Relaxed structures: Zn6CN2Te

Biaxial strain was applied to Zn6CN2Te in the (100) plane. Positive strain is tensile. Indices refer to the conventional cell of the ordered crystal (Pmn21). The atoms and the rest of the lattice relaxed, so that the only stress is the imposed one.

Zn6CN2Te (Pmn21), +1.2% biaxial strain in the (100) plane, relaxed in PBE (VASP):
{"group": "Pmn2_1", "cell": {"a": 9.895, "b": 6.183, "c": 6.547}, "sites": [["C", "2a", 0, 0.8736, 0.0264], ["N", "4b", 0.1828, 0.3994, 0.0257], ["Te", "2a", 0, 0.2569, 0.4983], ["Zn", "2a", 0, 0.5565, 0.0483], ["Zn", "2a", 0, 0.9401, 0.7362], ["Zn", "4b", 0.134, 0.1049, 0.0737], ["Zn", "4b", 0.2233, 0.4651, 0.746]]}

Zn6CN2Te (Pmn21), +2.4% biaxial strain in the (100) plane, relaxed in PBE (VASP):
{"group": "Pmn2_1", "cell": {"a": 9.792, "b": 6.256, "c": 6.624}, "sites": [["C", "2a", 0, 0.8812, 0.0261], ["N", "4b", 0.1826, 0.4046, 0.0255], ["Te", "2a", 0, 0.2538, 0.4984], ["Zn", "2a", 0, 0.5668, 0.0464], ["Zn", "2a", 0, 0.9464, 0.7393], ["Zn", "4b", 0.1345, 0.1122, 0.0723], ["Zn", "4b", 0.2232, 0.4656, 0.7471]]}

Zn6CN2Te (Pmn21), +3.6% biaxial strain in the (100) plane, relaxed in PBE (VASP):
{"group": "Pmn2_1", "cell": {"a": 9.672, "b": 6.329, "c": 6.702}, "sites": [["C", "2a", 0, 0.8868, 0.0252], ["N", "4b", 0.1828, 0.408, 0.0255], ["Te", "2a", 0, 0.2491, 0.4984], ["Zn", "2a", 0, 0.5752, 0.0444], ["Zn", "2a", 0, 0.9504, 0.7414], ["Zn", "4b", 0.1354, 0.1174, 0.0706], ["Zn", "4b", 0.2241, 0.4665, 0.7491]]}

Zn6CN2Te (Pmn21), +3.6% biaxial strain in the (100) plane, other dimensions held, relaxed in PBE (VASP):
{"group": "Pmn2_1", "cell": {"a": 9.982, "b": 6.329, "c": 6.702}, "sites": [["C", "2a", 0, 0.8967, 0.0212], ["N", "4b", 0.1784, 0.4178, 0.0267], ["Te", "2a", 0, 0.2658, 0.4969], ["Zn", "2a", 0, 0.5849, 0.0423], ["Zn", "2a", 0, 0.9662, 0.7388], ["Zn", "4b", 0.1303, 0.1275, 0.0706], ["Zn", "4b", 0.227, 0.4719, 0.7531]]}
